Crystal record: MgIn2SnAs4 (I-42m)

The starting structure is a calculated one, made by putting other elements into a structure from the Materials Project or the Crystallography Open Database and relaxing it with the learned potential PET-OMat.

Method
Our DFT code relaxed the cell in HSE06, with our DFT code's soft PAW datasets, plane waves to 420 eV, Gaussian smearing of 0.02 eV. A copy was also relaxed with r2SCAN (our DFT code), the hybrid PBE0+SOC (our DFT code) and the machine-learned potential MACE-MPA-0+D3(BJ).

Computing times, on virtual CPUs of a shared AMD EPYC server
Method | k-points | One run
HSE06 (our DFT code) | 6×6×6 | 67 s on 8 CPUs
r2SCAN (our DFT code) | 6×6×6 | 94 s on 1 CPU
SCAN+rVV10 (VASP) | 6×6×6 | not given
SCAN (GPAW) | 6×6×6 | not given
PBE0+SOC (our DFT code) | 3×3×3 | 4.4 min on 4 CPUs
MACE-MPA-0+D3(BJ) | n/a | under 1 s on 1 CPU
One run is the wall time to compute the 8-atom cell from scratch, at fixed geometry with those k-points, plus any analysis of its bands, orbitals and charges, which differs between methods. Semilocal runs correct the energies, forces and stresses of PBE0+SOC (our DFT code) for a coarse k-mesh, and a single run's time leaves them out.

PBE0 is a global hybrid on PBE. PBE0 typically makes a semiconductor's gap 0.5 eV too wide.

Structure
Tetragonal, I-42m (No. 121), with a = 6.101 Å, c = 12.067 Å
Mg 2a (0, 0, 0)
As 8i (0.250, 0.250, 0.3770)
In 4d (0, 1/2, 1/4)
Sn 2b (0, 0, 1/2)

Mg has 4 As at 2.62 Å; In has 4 As at 2.65 Å; Sn has 4 As at 2.62 Å.

Properties
Property | Method and value
Band gap (eV) | HSE06 gives 0.84, r2SCAN gives 0.60, PBE0+SOC gives 1.34
Formation energy (eV/atom) | HSE06 gives −0.380, r2SCAN gives −0.407, MACE-MPA-0+D3(BJ) gives −0.216
Volume per atom (Å³) | HSE06 gives 28.07, r2SCAN gives 28.06, PBE0+SOC gives 27.98, MACE-MPA-0+D3(BJ) gives 28.09
Bulk modulus (GPa) | PBE0+SOC gives 57, MACE-MPA-0+D3(BJ) gives 59
Harmonic-mean electron mass (m_e) | r2SCAN gives 0.048
Harmonic-mean hole mass (m_e) | r2SCAN gives 0.12

In HSE06 the gap is direct. All-electron PBEsol in the program FLEUR disagrees on the band gap, giving 0.09 eV. PBEsol in our DFT code disagrees on the band gap, giving 0.12 eV.

Stability
At 0 K, HSE06 finds no imaginary vibration at the zone centre.